Relaxed structures: ZrTiO4

In ZrTiO4, one O atom in 16 (next to 1 Ti and 2 Zr) was replaced by N, P or Cl. All runs used one cell of 24 atoms, in which the atoms and the lattice relaxed.

N substituting for O (next to 1 Ti and 2 Zr) in ZrTiO4 (Pmc21), 1 in 16, spin-polarized, relaxed in PBEsol:
24
Lattice="3.881 -0.0115 6.1726 -3.881 -0.0115 6.1726 0 -9.2893 0.017" pbc="T T T"
Ti 0 -8.338 0.058
O 0 -6.38 0.174
O 0 -9.23 1.596
Zr -1.89 -3.514 3.055
Zr 1.89 -3.514 3.055
Ti 0 -0.921 3.138
O 0 -2.848 3.448
O -1.88 -4.933 4.42
O 1.88 -4.933 4.42
O 0 -9.276 4.662
O -1.94 -7.936 6.125
O 1.94 -7.936 6.125
Zr -1.934 -5.808 6.138
Zr 1.934 -5.808 6.138
Ti 0 -8.346 6.255
O 0 -6.395 6.466
O -1.991 -4.391 7.503
O 1.991 -4.391 7.503
O 0 -0.023 7.72
O -1.952 -1.37 9.145
O 1.952 -1.37 9.145
Ti 0 -0.984 9.312
N 0 -2.961 9.526
O 0 -0.115 10.876

P substituting for O (next to 1 Ti and 2 Zr) in ZrTiO4 (Pmc21), 1 in 16, spin-polarized, relaxed in PBEsol:
24
Lattice="3.8111 -0.0622 5.9583 -3.8111 -0.0622 5.9583 0 -9.5016 0.0963" pbc="T T T"
Ti 0 -8.415 0.119
O 0 -6.44 0.282
O 0 -9.449 1.586
Ti 0 -1.045 2.946
Zr -1.873 -3.674 3.013
Zr 1.873 -3.674 3.013
O 0 -2.979 3.285
O -1.647 -5.329 4.082
O 1.647 -5.329 4.082
O 0 -0.092 4.421
O -1.91 -8.085 5.917
O 1.91 -8.085 5.917
Zr -1.873 -5.926 5.904
Zr 1.873 -5.926 5.904
Ti 0 -8.522 6.047
O 0 -6.603 6.32
O -1.659 -4.461 7.21
O 1.659 -4.461 7.21
O 0 -9.445 7.557
O -1.826 -1.602 8.736
O 1.826 -1.602 8.736
Ti 0 -1.008 8.94
O 0 -9.502 10.475
P 0 -3.236 10.633

Cl substituting for O (next to 1 Ti and 2 Zr) in ZrTiO4 (Pmc21), 1 in 16, spin-polarized, relaxed in PBEsol:
24
Lattice="3.8003 -0.0711 6.0026 -3.8003 -0.0711 6.0026 0 -9.5503 0.1084" pbc="T T T"
O 0 -6.536 0.37
O 0 -0.103 1.358
Ti 0 -1.082 2.881
O 0 -3.057 3.144
O -1.771 -5.189 4.3
O 1.771 -5.189 4.3
O 0 -0.054 4.328
O -1.901 -8.157 5.928
O 1.901 -8.157 5.928
Ti 0 -8.616 5.999
Zr -1.879 -6.01 6.04
Zr 1.879 -6.01 6.04
O 0 -6.684 6.367
O 0 -9.636 7.448
O -1.697 -4.57 7.389
O 1.697 -4.57 7.389
O -1.835 -1.61 8.866
O 1.835 -1.61 8.866
Ti 0 -1.002 8.903
Zr -1.865 -3.71 9.088
Zr 1.865 -3.71 9.088
O 0 -9.464 10.445
Cl 0 -3.064 10.855
Ti 0 -8.662 12.053
